Relaxed structures: W2SSe3

One point defect at a time was put into W2SSe3: Se vacancy (site 3 of 3); S interstitial. The perfect cell has 24 atoms. Its lattice was held, and the atoms relaxed.

A neutral S interstitial in W2SSe3 (P3m1), 24-atom cell, relaxed in PBE+D3(BJ) (GPAW):
25
Lattice="5.6203 0 -3.2449 -5.6203 0 -3.2449 0 12.608 0" pbc="T T T"
S -0.949 5.036 -4.889
Se -0.926 1.788 -4.849
W 0.922 3.561 -4.828
Se 0.945 7.545 -4.826
W -0.909 9.257 -4.819
Se 0.977 10.926 -4.809
Se -4.101 0.198 -3.859
Se 1.849 1.809 -3.231
S -3.727 2.218 -3.211
W 3.747 3.48 -3.245
W -1.832 3.561 -3.238
S -3.737 5.077 -3.227
S 1.907 5.05 -3.241
Se -1.842 7.545 -3.217
Se 3.787 7.537 -3.174
W -3.704 9.211 -3.171
W 1.939 9.203 -3.245
Se -1.843 10.926 -3.181
Se 3.773 10.966 -3.199
Se -0.912 1.809 -1.637
W 0.927 3.581 -1.64
S -0.95 5.05 -1.591
Se 0.957 7.565 -1.587
W -0.97 9.203 -1.566
Se 0.926 10.729 -1.642
